Relaxed structures: AlN

A uniaxial stress strained AlN along [110]. Positive strain is tensile. The atoms and the rest of the lattice relaxed, so that the only stress is the imposed one.

AlN (P42/mnm), relaxed in SCAN (VASP):
{"group": "P4_2/mnm", "cell": {"a": 5.278, "c": 3.094}, "sites": [["Al", "4f", 0.1773, 0.1773, 0], ["N", "4g", 0.1844, 0.8156, 0]]}

AlN (P42/mnm), relaxed in PBEsol+D3(BJ) (SIESTA):
{"group": "P4_2/mnm", "cell": {"a": 5.263, "c": 3.108}, "sites": [["Al", "4f", 0.178, 0.178, 0], ["N", "4g", 0.185, 0.815, 0]]}

AlN (P42/mnm), -3% uniaxial strain along [110], relaxed in r2SCAN (VASP):
{"group": "Cmmm", "cell": {"a": 7.246, "b": 7.494, "c": 3.125}, "sites": [["Al", "4g", 0.1777, 0, 0], ["Al", "4j", 0, 0.3222, 0.5], ["N", "4h", 0.1866, 0.5, 0.5], ["N", "4i", 0, 0.1866, 0]]}

AlN (P42/mnm), -3% uniaxial strain along [110], relaxed in PBEsol (Quantum ESPRESSO):
{"group": "Cmmm", "cell": {"a": 7.261, "b": 7.508, "c": 3.138}, "sites": [["Al", "4g", 0.1782, 0, 0], ["Al", "4j", 0, 0.3217, 0.5], ["N", "4h", 0.1865, 0.5, 0.5], ["N", "4i", 0, 0.1865, 0]]}

AlN (P42/mnm), -3% uniaxial strain along [110], relaxed in SCAN (VASP):
{"group": "Cmmm", "cell": {"a": 7.24, "b": 7.491, "c": 3.121}, "sites": [["Al", "4g", 0.1782, 0, 0], ["Al", "4j", 0, 0.3216, 0.5], ["N", "4h", 0.1859, 0.5, 0.5], ["N", "4i", 0, 0.186, 0]]}

AlN (P42/mnm), -3% uniaxial strain along [110], relaxed in PBEsol+D3(BJ) (SIESTA):
{"group": "Cmmm", "cell": {"a": 7.219, "b": 7.46, "c": 3.14}, "sites": [["Al", "4g", 0.1792, 0, 0], ["Al", "4j", 0, 0.3207, 0.5], ["N", "4h", 0.1869, 0.5, 0.5], ["N", "4i", 0, 0.1869, 0]]}

AlN (P42/mnm), -1.5% uniaxial strain along [110], relaxed in r2SCAN (VASP):
{"group": "Cmmm", "cell": {"a": 7.358, "b": 7.483, "c": 3.111}, "sites": [["Al", "4g", 0.1772, 0, 0], ["Al", "4j", 0, 0.3228, 0.5], ["N", "4h", 0.1857, 0.5, 0.5], ["N", "4i", 0, 0.1857, 0]]}

AlN (P42/mnm), -1.5% uniaxial strain along [110], relaxed in PBEsol (Quantum ESPRESSO):
{"group": "Cmmm", "cell": {"a": 7.373, "b": 7.498, "c": 3.122}, "sites": [["Al", "4g", 0.1776, 0, 0], ["Al", "4j", 0, 0.3224, 0.5], ["N", "4h", 0.1855, 0.5, 0.5], ["N", "4i", 0, 0.1856, 0]]}

AlN (P42/mnm), -1.5% uniaxial strain along [110], relaxed in SCAN (VASP):
{"group": "Cmmm", "cell": {"a": 7.352, "b": 7.478, "c": 3.106}, "sites": [["Al", "4g", 0.1777, 0, 0], ["Al", "4j", 0, 0.3222, 0.5], ["N", "4h", 0.1851, 0.5, 0.5], ["N", "4i", 0, 0.1851, 0]]}

AlN (P42/mnm), -1.5% uniaxial strain along [110], relaxed in PBEsol+D3(BJ) (SIESTA):
{"group": "Cmmm", "cell": {"a": 7.331, "b": 7.452, "c": 3.123}, "sites": [["Al", "4g", 0.1785, 0, 0], ["Al", "4j", 0, 0.3214, 0.5], ["N", "4h", 0.1859, 0.5, 0.5], ["N", "4i", 0, 0.1859, 0]]}

AlN (P42/mnm), +1.5% uniaxial strain along [110], relaxed in r2SCAN (VASP):
{"group": "Cmmm", "cell": {"a": 7.456, "b": 7.582, "c": 3.087}, "sites": [["Al", "4h", 0.1763, 0.5, 0.5], ["Al", "4i", 0, 0.1764, 0], ["N", "4g", 0.1841, 0, 0], ["N", "4j", 0, 0.3158, 0.5]]}

AlN (P42/mnm), +1.5% uniaxial strain along [110], relaxed in PBEsol (Quantum ESPRESSO):
{"group": "Cmmm", "cell": {"a": 7.472, "b": 7.598, "c": 3.096}, "sites": [["Al", "4h", 0.1766, 0.5, 0.5], ["Al", "4i", 0, 0.1767, 0], ["N", "4g", 0.1839, 0, 0], ["N", "4j", 0, 0.316, 0.5]]}

AlN (P42/mnm), +1.5% uniaxial strain along [110], relaxed in SCAN (VASP):
{"group": "Cmmm", "cell": {"a": 7.449, "b": 7.576, "c": 3.083}, "sites": [["Al", "4h", 0.1768, 0.5, 0.5], ["Al", "4i", 0, 0.1769, 0], ["N", "4g", 0.1836, 0, 0], ["N", "4j", 0, 0.3163, 0.5]]}

AlN (P42/mnm), +1.5% uniaxial strain along [110], relaxed in PBEsol+D3(BJ) (SIESTA):
{"group": "Cmmm", "cell": {"a": 7.431, "b": 7.554, "c": 3.095}, "sites": [["Al", "4h", 0.1775, 0.5, 0.5], ["Al", "4i", 0, 0.1776, 0], ["N", "4g", 0.1841, 0, 0], ["N", "4j", 0, 0.3158, 0.5]]}

AlN (P42/mnm), +3% uniaxial strain along [110], relaxed in r2SCAN (VASP):
{"group": "Cmmm", "cell": {"a": 7.441, "b": 7.694, "c": 3.076}, "sites": [["Al", "4h", 0.176, 0.5, 0.5], ["Al", "4i", 0, 0.1762, 0], ["N", "4g", 0.1834, 0, 0], ["N", "4j", 0, 0.3165, 0.5]]}

AlN (P42/mnm), +3% uniaxial strain along [110], relaxed in PBEsol (Quantum ESPRESSO):
{"group": "Cmmm", "cell": {"a": 7.457, "b": 7.71, "c": 3.085}, "sites": [["Al", "4h", 0.1762, 0.5, 0.5], ["Al", "4i", 0, 0.1764, 0], ["N", "4g", 0.1831, 0, 0], ["N", "4j", 0, 0.3167, 0.5]]}

AlN (P42/mnm), +3% uniaxial strain along [110], relaxed in SCAN (VASP):
{"group": "Cmmm", "cell": {"a": 7.432, "b": 7.688, "c": 3.073}, "sites": [["Al", "4h", 0.1762, 0.5, 0.5], ["Al", "4i", 0, 0.1764, 0], ["N", "4g", 0.1832, 0, 0], ["N", "4j", 0, 0.3166, 0.5]]}

AlN (P42/mnm), +3% uniaxial strain along [110], relaxed in PBEsol+D3(BJ) (SIESTA):
{"group": "Cmmm", "cell": {"a": 7.419, "b": 7.665, "c": 3.083}, "sites": [["Al", "4h", 0.177, 0.5, 0.5], ["Al", "4i", 0, 0.1773, 0], ["N", "4g", 0.1832, 0, 0], ["N", "4j", 0, 0.3166, 0.5]]}

AlN (P42/mnm), +3% uniaxial strain along [110], other dimensions held, relaxed in r2SCAN (VASP):
{"group": "Cmmm", "cell": {"a": 7.47, "b": 7.694, "c": 3.098}, "sites": [["Al", "4h", 0.1762, 0.5, 0.5], ["Al", "4i", 0, 0.1763, 0], ["N", "4g", 0.1837, 0, 0], ["N", "4j", 0, 0.3162, 0.5]]}

AlN (P42/mnm), +3% uniaxial strain along [110], other dimensions held, relaxed in PBEsol (Quantum ESPRESSO):
{"group": "Cmmm", "cell": {"a": 7.485, "b": 7.71, "c": 3.108}, "sites": [["Al", "4h", 0.1765, 0.5, 0.5], ["Al", "4i", 0, 0.1766, 0], ["N", "4g", 0.1834, 0, 0], ["N", "4j", 0, 0.3164, 0.5]]}

AlN (P42/mnm), +3% uniaxial strain along [110], other dimensions held, relaxed in SCAN (VASP):
{"group": "Cmmm", "cell": {"a": 7.464, "b": 7.688, "c": 3.094}, "sites": [["Al", "4h", 0.1764, 0.5, 0.5], ["Al", "4i", 0, 0.1765, 0], ["N", "4g", 0.1835, 0, 0], ["N", "4j", 0, 0.3164, 0.5]]}

AlN (P42/mnm), +3% uniaxial strain along [110], other dimensions held, relaxed in PBEsol+D3(BJ) (SIESTA):
{"group": "Cmmm", "cell": {"a": 7.442, "b": 7.665, "c": 3.108}, "sites": [["Al", "4h", 0.1773, 0.5, 0.5], ["Al", "4i", 0, 0.1775, 0], ["N", "4g", 0.1836, 0, 0], ["N", "4j", 0, 0.3162, 0.5]]}
